Relaxed structures: Zn2SSe

In Zn2SSe, every Zn atom was replaced by Mg, Cd or Hg. Each began in the structure of Zn2SSe, and the atoms and the lattice relaxed within its symmetry.

Hg2SSe (P3m1), relaxed in PBEsol (GPAW):
{"group": "P3m1", "cell": {"a": 4.257, "c": 13.925}, "sites": [["Hg", "1a", 0, 0, 0.2607], ["Hg", "1a", 0, 0, 0.7395], ["Hg", "1c", "2/3", "1/3", 0.5006], ["Hg", "1c", "2/3", "1/3", 0.9996], ["S", "1a", 0, 0, 0.5561], ["S", "1c", "2/3", "1/3", 0.316], ["Se", "1a", 0, 0, 0.0686], ["Se", "1c", "2/3", "1/3", 0.8089]]}
